Relaxed structures: Cs2SnBrI5

One point defect at a time was put into Cs2SnBrI5: Sn vacancy; I vacancy (site 2 of 2); Sn interstitial. The perfect cell has 36 atoms. Its lattice was held, and the atoms relaxed.

Cs2SnBrI5 (I4mm), relaxed in PBEsol (GPAW):
{"group": "I4mm", "cell": {"a": 8.125, "c": 11.434}, "sites": [["Br", "2a", 0, 0, 0.2339], ["Cs", "4b", 0, 0.5, 0.2511], ["I", "2a", 0, 0, 0.7516], ["I", "8c", 0.2494, 0.2494, 0.0023], ["Sn", "2a", 0, 0, 0.0028]]}

A neutral Sn vacancy in Cs2SnBrI5 (I4mm), 36-atom cell, relaxed in PBEsol (GPAW):
35
Lattice="8.1254 8.1254 0 -8.1254 8.1254 0 -8.1254 0 11.4338" pbc="T T T"
I 1.891 5.865 0.046
Sn -0.108 7.975 0.035
I -5.8 5.713 0.128
I -2.199 6.098 0.226
I -2.092 10.116 0.158
I -7.097 9.483 1.287
Cs 3.946 8.189 2.678
Cs 0.318 12.04 2.699
Br -4.162 12.478 2.808
Cs -3.997 7.92 2.937
I 0.115 8.137 2.961
Br -3.653 3.946 3.113
I -8.475 7.873 3.186
Cs 0.006 4.368 3.267
I -9.959 6.385 5.39
I -1.864 10.372 5.41
Sn -3.979 12.208 5.395
I -6.066 5.876 5.464
I -5.926 10.143 5.568
I -5.754 1.941 5.719
Sn -3.848 4.02 5.763
I -2.094 6.239 5.995
I -9.816 10.343 6.097
I -5.826 14.229 6.169
Br 0.433 7.969 7.716
Cs -7.911 4.07 8.271
Cs -4.876 7.738 8.417
I -3.61 12.412 8.483
I -4.13 4.055 8.695
Br -8.449 7.822 8.803
Cs -12.297 8.214 8.936
Cs -8.246 12.681 8.909
I -2.491 10.018 9.833
I -1.972 7.421 10.959
I -6.265 10.03 11.239

A neutral I vacancy (site 2 of 2) in Cs2SnBrI5 (I4mm), 36-atom cell, spin-polarized, relaxed in PBEsol (GPAW):
{"group": "I4mm", "cell": {"a": 11.491, "c": 22.868}, "sites": [["Br", "2a", 0, 0, 0.3814], ["Br", "2a", 0, 0, 0.876], ["Br", "4b", 0, 0.5, 0.1307], ["Cs", "8c", 0.2413, 0.2413, 0.6262], ["Cs", "8c", 0.2438, 0.2438, 0.3729], ["I", "2a", 0, 0, 0.6246], ["I", "4b", 0, 0.5, 0.3741], ["I", "8d", 0, 0.2473, 0.0079], ["I", "8d", 0, 0.2478, 0.2457], ["I", "8d", 0, 0.2492, 0.7497], ["I", "8d", 0, 0.2506, 0.4985], ["Sn", "2a", 0, 0, 0.4979], ["Sn", "2a", 0, 0, 0.9881], ["Sn", "4b", 0, 0.5, 0.2471]]}

A neutral Sn interstitial in Cs2SnBrI5 (I4mm), 36-atom cell, relaxed in PBEsol (GPAW):
37
Lattice="8.1254 8.1254 0 -8.1254 8.1254 0 -8.1254 0 11.4338" pbc="T T T"
I -2.059 6.069 0.086
Sn -0.017 8.11 0.06
I -1.978 14.272 0.241
Cs 3.938 8.435 2.679
Cs 0.288 12.072 2.695
Cs -0.033 4.217 2.802
Cs -3.91 8.093 2.807
Br -4.076 4.066 2.941
I 0.096 8.222 2.886
I -7.82 8.418 2.914
Br -4.516 11.735 3.099
I -2.115 14.187 4.97
I -2.027 2.05 5.738
Sn -4.051 4.078 5.692
I 1.998 6.068 5.698
I -1.973 6.182 5.651
I 1.992 10.088 5.745
I -2.02 10.164 5.68
Sn -4.091 12.162 5.694
I -6.124 6.054 5.761
Sn -8.166 8.088 5.884
I -6.089 10.121 6.491
Cs -8.024 3.923 8.612
Br -8.496 7.771 8.619
Cs -12.312 8.221 8.6
I -3.739 12.511 8.552
I -4.013 4.105 8.672
Cs -3.73 8.009 8.688
Br -0.015 8.102 8.687
Cs -8.237 12.502 8.68
I -6.117 10.136 11.06
Sn -8.062 0.053 11.324
I -6.024 2.09 11.341
I -6.078 6.108 11.343
I -10.115 2.095 11.418
I -14.149 6.127 11.413
I -10.149 10.169 11.356
